TiV2C2 (R-3m)

The starting structure is a calculated one from the Alexandria database (agm003401833).

How was it computed?
Our DFT code relaxed the cell in r2SCAN, with our DFT code's soft PAW datasets, plane waves to 500 eV, Gaussian smearing of 0.1 eV. That geometry also served for the hybrid HSE06 (our DFT code). A copy was also relaxed with PBEsol (our DFT code) and the machine-learned potential MACE-MPA-0.

Computing times, on virtual CPUs of a shared AMD EPYC server
Method | k-points | One run
r2SCAN (our DFT code) | 15×15×15 | 57 s on 1 CPU
r2SCAN (VASP) | 15×15×15 | not given
PBEsol (our DFT code) | 15×15×15 | 44 s on 1 CPU
v2-sregTM (VASP) | 15×15×15 | not given
r2SCAN+D3(BJ) (our DFT code) | 15×15×15 | 39 s on 1 CPU
HSE06 (our DFT code) | 14×14×14 | 30 s on 12 CPUs
HSE03 (our DFT code) | 14×14×14 | 30 s on 12 CPUs
MACE-MPA-0 | n/a | under 1 s on 1 CPU
One run is the wall time to compute the 5-atom cell from scratch, at fixed geometry with those k-points, plus any analysis of its bands, orbitals and charges, which differs between methods.

The formation energy's elemental references include diamond-cubic C. HSE06 tends to make a metal's bands too wide and its moments too large, so a GGA is often nearer to measurement. The density of states is a broadened average over interpolated bands, and can be 20% or more from the value at the Fermi level itself.

Where are the atoms?
The crystal is trigonal, R-3m (No. 166, hexagonal axes), with a = 2.957 Å, c = 20.932 Å. Its sites are C 6c (0, 0, 0.3965); Ti 3a (0, 0, 0); V 6c (0, 0, 0.2199).

What is known of its stability?
At 0 K, PBEsol finds no imaginary vibration at the zone centre.

What does the calculation predict?
Formation energy (eV/atom): r2SCAN gives −0.785, PBEsol gives −0.700, MACE-MPA-0 gives −0.651
Volume per atom (Å³): r2SCAN gives 10.57, PBEsol gives 10.35, MACE-MPA-0 gives 10.66
Bulk modulus (GPa): PBEsol gives 239, MACE-MPA-0 gives 263
Density of states at E_F (states/eV per atom): r2SCAN gives 0.33, HSE06 gives 0.24, PBEsol gives 0.36
Shear modulus (GPa): PBEsol gives 141, MACE-MPA-0 gives 128
Debye temperature from elasticity (K): PBEsol gives 764, MACE-MPA-0 gives 735
Highest phonon at Γ (cm⁻¹): PBEsol gives 678, MACE-MPA-0 gives 631

It has no band gap in r2SCAN, and the states at the Fermi level are mainly V d. It has none in HSE06 or HSE03 either.